Monoclinic HgZn2STeSe from first principles

This crystal was derived from HgZn2SSe2 (P3m1; itself made from ZnSe by substitution) by replacing 50% of the Se by Te in an ordered pattern.

Method
We optimised the atoms and lattice with plane-wave PBEsol in VASP, keeping the symmetry. We then ran the hybrid HSE06 (VASP) on the result. For comparison we relaxed it with the machine-learned potential MACE-MPA-0.

Computing times, on virtual CPUs of a shared Intel Xeon server
Method | k-points | One run
PBEsol (VASP) | 7×7×7 | 3.6 min on 6 CPUs
r2SCAN (VASP) | 7×7×7 | 8.6 min on 8 CPUs
HSE06 (VASP) | 4×4×4 | 26 min on 16 CPUs
MACE-MPA-0 | n/a | under 1 s on 1 CPU
One run is the wall time to compute the 12-atom cell from scratch, at fixed geometry with those k-points, plus any analysis of its bands, orbitals and charges, which differs between methods.

Spin-orbit coupling is left out of the properties listed below, though the crystal holds Hg and Te. The formation energy's elemental references include the S8 molecule.

Structure
The crystal is monoclinic (Cm). Its primitive cell in POSCAR format:
HgZn2STeSe
1.0
-2.0646 3.5759 0
-6.1527 -3.5522 0.0199
4.0838 -0.0262 10.242
S Zn Te Se Hg
2 4 2 2 2
Direct
0.4567 0.1177 0.9134
0.9589 0.6256 0.9177
0.9911 0.9922 0.9823
0.4849 0.4777 0.9698
0.3435 0.9995 0.687
0.846 0.5184 0.6919
0.7972 0.1315 0.5943
0.6123 0.6048 0.2246
0.3069 0.635 0.6139
0.1098 0.1255 0.2197
0.6618 0.0089 0.3235
0.1809 0.5133 0.3618

Properties
Property | PBEsol | HSE06 | MACE-MPA-0
Band gap (eV) | 0.00 | 0.62 | n/a
Formation energy (eV/atom) | −0.418 | n/a | −0.449
Volume per atom (Å³) | 25.06 | n/a | 26.56
Bulk modulus (GPa) | n/a | n/a | 42

It has no band gap in PBEsol. The force field Stillinger-Weber disagrees on the bulk modulus, giving 70 GPa.

Stability
At 0 K, MACE-MPA-0 finds no imaginary vibration in a supercell of 24 atoms. Its PBEsol energy of mixing from HgZn2SSe2 and HgZn2STe2 in the P3m1 structure is +4 meV/atom.